Relaxed structures: Pb3SnSe3Te

In Pb3SnSe3Te, every Pb atom was replaced by Cd or Hg. Each began in the structure of Pb3SnSe3Te, and the atoms and the lattice relaxed within its symmetry.

Pb3SnSe3Te (Amm2), relaxed in N12 (VASP):
{"group": "Amm2", "cell": {"a": 4.372, "b": 12.392, "c": 8.835}, "sites": [["Pb", "2b", 0.5, 0, 0.5145], ["Pb", "4d", 0, 0.2442, 0.7644], ["Se", "2a", 0, 0, 0.7434], ["Se", "4e", 0.5, 0.247, 0.9927], ["Sn", "2b", 0.5, 0, 0.9938], ["Te", "2a", 0, 0, 0.2342]]}

Cd3SnSe3Te (Amm2), unstable to distortion according to a learned potential, relaxed in PBEsol (VASP):
{"group": "Amm2", "cell": {"a": 4.126, "b": 11.548, "c": 8.198}, "sites": [["Cd", "2b", 0.5, 0, 0.5133], ["Cd", "4d", 0, 0.2452, 0.7485], ["Se", "2a", 0, 0, 0.7398], ["Se", "4e", 0.5, 0.2467, 0.4992], ["Sn", "2b", 0.5, 0, 0.992], ["Te", "2a", 0, 0, 0.2595]]}

Cd3SnSe3Te (Amm2), unstable to distortion according to a learned potential, relaxed in N12 (VASP):
{"group": "Amm2", "cell": {"a": 4.142, "b": 11.59, "c": 8.243}, "sites": [["Cd", "2b", 0.5, 0, 0.5149], ["Cd", "4d", 0, 0.2453, 0.7474], ["Se", "2a", 0, 0, 0.7394], ["Se", "4e", 0.5, 0.2469, 0.4989], ["Sn", "2b", 0.5, 0, 0.9938], ["Te", "2a", 0, 0, 0.2595]]}

Cd3SnSe3Te (Amm2), unstable to distortion according to a learned potential, relaxed in WC (SIESTA):
{"group": "Amm2", "cell": {"a": 4.143, "b": 11.584, "c": 8.229}, "sites": [["Cd", "2b", 0.5, 0, 0.5129], ["Cd", "4d", 0, 0.2451, 0.749], ["Se", "2a", 0, 0, 0.7373], ["Se", "4e", 0.5, 0.2452, 0.4996], ["Sn", "2b", 0.5, 0, 0.9923], ["Te", "2a", 0, 0, 0.2604]]}

Hg3SnSe3Te (Amm2), unstable to distortion according to a learned potential, relaxed in PBEsol (VASP):
{"group": "Amm2", "cell": {"a": 4.132, "b": 11.521, "c": 8.274}, "sites": [["Hg", "2b", 0.5, 0, 0.5115], ["Hg", "4d", 0, 0.2463, 0.7482], ["Se", "2a", 0, 0, 0.752], ["Se", "4e", 0.5, 0.2468, 0.9977], ["Sn", "2b", 0.5, 0, 0.9917], ["Te", "2a", 0, 0, 0.2531]]}

Hg3SnSe3Te (Amm2), unstable to distortion according to a learned potential, relaxed in N12 (VASP):
{"group": "Amm2", "cell": {"a": 4.159, "b": 11.62, "c": 8.346}, "sites": [["Hg", "2b", 0.5, 0, 0.5107], ["Hg", "4d", 0, 0.2467, 0.7494], ["Se", "2a", 0, 0, 0.7552], ["Se", "4e", 0.5, 0.2436, 0.997], ["Sn", "2b", 0.5, 0, 0.9916], ["Te", "2a", 0, 0, 0.2496]]}

Hg3SnSe3Te (Amm2), unstable to distortion according to a learned potential, relaxed in WC (SIESTA):
{"group": "Amm2", "cell": {"a": 4.135, "b": 11.601, "c": 8.249}, "sites": [["Hg", "2b", 0.5, 0, 0.5135], ["Hg", "4d", 0, 0.2458, 0.7463], ["Se", "2a", 0, 0, 0.7467], ["Se", "4e", 0.5, 0.2496, 0.4975], ["Sn", "2b", 0.5, 0, 0.9936], ["Te", "2a", 0, 0, 0.2586]]}

Cd3SnSe3Te (Amm2), held on the lattice of Pb3SnSe3Te, relaxed in r2SCAN (VASP) (doubtful):
{"group": "Amm2", "cell": {"a": 4.404, "b": 12.475, "c": 8.806}, "sites": [["Cd", "2b", 0.5, 0, 0.5108], ["Cd", "4d", 0, 0.2236, 0.8028], ["Se", "2a", 0, 0, 0.6997], ["Se", "4e", 0.5, 0.2496, 0.4689], ["Sn", "2b", 0.5, 0, 0.0071], ["Te", "2a", 0, 0, 0.2389]]}

Cd3SnSe3Te (Amm2), held on the lattice of Pb3SnSe3Te, relaxed in PBEsol (VASP):
{"group": "Amm2", "cell": {"a": 4.346, "b": 12.313, "c": 8.692}, "sites": [["Cd", "2b", 0.5, 0, 0.513], ["Cd", "4d", 0, 0.2398, 0.7937], ["Se", "2a", 0, 0, 0.713], ["Se", "4e", 0.5, 0.2499, 0.4763], ["Sn", "2b", 0.5, 0, 0.992], ["Te", "2a", 0, 0, 0.242]]}

Cd3SnSe3Te (Amm2), held on the lattice of Pb3SnSe3Te, relaxed in N12 (VASP):
{"group": "Amm2", "cell": {"a": 4.37, "b": 12.387, "c": 8.849}, "sites": [["Cd", "2b", 0.5, 0, 0.5], ["Cd", "4d", 0, 0.205, 0.8157], ["Se", "2a", 0, 0, 0.6866], ["Se", "4e", 0.5, 0.2496, 0.4633], ["Sn", "2b", 0.5, 0, 0.0169], ["Te", "2a", 0, 0, 0.2386]]}

Cd3SnSe3Te (Amm2), held on the lattice of Pb3SnSe3Te, relaxed in WC (SIESTA):
{"group": "Amm2", "cell": {"a": 4.376, "b": 12.394, "c": 8.751}, "sites": [["Cd", "2b", 0.5, 0, 0.5136], ["Cd", "4d", 0, 0.2389, 0.7916], ["Se", "2a", 0, 0, 0.7115], ["Se", "4e", 0.5, 0.2477, 0.476], ["Sn", "2b", 0.5, 0, 0.9952], ["Te", "2a", 0, 0, 0.2445]]}
